Relaxed structures: MnPt3O6

One point defect at a time was put into MnPt3O6: O vacancy (3-fold site); Pt vacancy (6-fold site). The perfect cell has 30 atoms. Its lattice was held, and the atoms relaxed.

A neutral O vacancy (3-fold site) in MnPt3O6 (Cmmm), 30-atom cell, spin-polarized, not the ground state, relaxed in r2SCAN:
29
Lattice="3.5712 -5.0125 3.1872 3.5712 5.0125 3.1872 -7.1424 0 3.1872" pbc="T T T"
O 0.002 1.501 1.558
O -0.045 -1.395 1.651
O 2.063 1.244 3.145
O 1.454 -3.722 3.183
O 2.061 -1.294 3.196
Pt -3.413 -0.218 3.178
Mn -7.089 0.009 3.183
Pt 3.569 -0.017 3.188
Mn 0.122 0.076 3.187
O -1.984 1.167 3.173
O 1.435 3.752 3.17
Pt -1.85 -2.417 4.726
O -0.038 -1.449 4.7
Pt 1.759 -2.527 4.774
O -0.002 1.528 4.778
Pt -5.339 2.482 4.779
Pt -1.795 2.463 4.773
Pt 5.32 2.506 4.788
Pt 1.695 2.651 4.866
O -1.335 -3.799 6.434
O -2.049 -1.284 6.393
O 2.027 -1.294 6.37
Mn -0.027 -0.008 6.378
Pt 3.51 0.036 6.359
O -2.077 1.266 6.381
O 2 1.37 6.375
O -1.466 3.676 6.358
O 0 -1.529 8.005
O -0.028 1.515 8

A neutral O vacancy (3-fold site) in MnPt3O6 (Cmmm), 30-atom cell, spin-polarized, not the ground state, relaxed in PBEsol:
29
Lattice="3.5397 -4.9756 3.1978 3.5397 4.9756 3.1978 -7.0794 0 3.1978" pbc="T T T"
O 0.004 1.449 1.567
O -0.046 -1.339 1.66
O 1.449 -3.698 3.196
O 2.03 -1.279 3.205
Pt -3.37 -0.234 3.192
Mn -6.998 0.015 3.191
Mn 0.102 0.07 3.197
O -1.952 1.146 3.183
O 2.032 1.225 3.154
O 1.428 3.73 3.185
Pt -1.839 -2.388 4.739
O -0.045 -1.393 4.7
Pt 1.74 -2.508 4.79
O 0.004 1.485 4.778
Pt -1.78 2.442 4.787
Pt -5.293 2.458 4.797
Pt 5.272 2.486 4.805
Pt 1.675 2.647 4.881
O -2.016 -1.275 6.414
O 1.989 -1.276 6.391
Pt -3.54 -0.02 6.392
Mn -0.023 -0.003 6.4
Pt 3.473 0.041 6.385
O -2.042 1.247 6.401
O 1.966 1.37 6.394
O -1.455 3.646 6.382
O -1.331 -3.787 6.46
O -0.001 -1.487 8.042
O -0.02 1.472 8.038

A neutral Pt vacancy (6-fold site) in MnPt3O6 (Cmmm), 30-atom cell, spin-polarized, not the ground state, relaxed in r2SCAN:
{"group": "P-1", "cell": {"a": 6.931, "b": 6.931, "c": 7.821, "alpha": 106.45, "beta": 106.45, "gamma": 92.64}, "sites": [["Mn", "1a", 0, 0, 0], ["Mn", "2i", 0.3357, 0.3297, 0.3303], ["O", "2i", 0.043, 0.7978, 0.1945], ["O", "2i", 0.0514, 0.2709, 0.1881], ["O", "2i", 0.1004, 0.3695, 0.5396], ["O", "2i", 0.2273, 0.9718, 0.8095], ["O", "2i", 0.3311, 0.0184, 0.1735], ["O", "2i", 0.348, 0.5596, 0.1742], ["O", "2i", 0.3564, 0.1151, 0.5234], ["O", "2i", 0.3569, 0.6445, 0.5119], ["O", "2i", 0.4259, 0.7033, 0.8705], ["Pt", "1d", 0.5, 0, 0], ["Pt", "1e", 0.5, 0.5, 0], ["Pt", "2i", 0.1543, 0.1642, 0.6687], ["Pt", "2i", 0.1574, 0.6721, 0.6701], ["Pt", "2i", 0.3369, 0.8324, 0.3359]]}

A neutral Pt vacancy (6-fold site) in MnPt3O6 (Cmmm), 30-atom cell, spin-polarized, not the ground state, relaxed in PBEsol:
{"group": "P-1", "cell": {"a": 6.893, "b": 6.893, "c": 7.768, "alpha": 106.08, "beta": 106.08, "gamma": 92.41}, "sites": [["Mn", "1a", 0, 0, 0], ["Mn", "2i", 0.3373, 0.3306, 0.3252], ["O", "2i", 0.0444, 0.8, 0.1935], ["O", "2i", 0.0555, 0.2691, 0.1869], ["O", "2i", 0.102, 0.3698, 0.5385], ["O", "2i", 0.2253, 0.972, 0.8118], ["O", "2i", 0.3311, 0.0205, 0.1748], ["O", "2i", 0.3469, 0.5557, 0.1788], ["O", "2i", 0.3564, 0.1172, 0.5217], ["O", "2i", 0.3596, 0.644, 0.5156], ["O", "2i", 0.4252, 0.7036, 0.8703], ["Pt", "1d", 0.5, 0, 0], ["Pt", "1e", 0.5, 0.5, 0], ["Pt", "2i", 0.155, 0.1647, 0.6693], ["Pt", "2i", 0.1564, 0.672, 0.6709], ["Pt", "2i", 0.338, 0.8323, 0.3381]]}
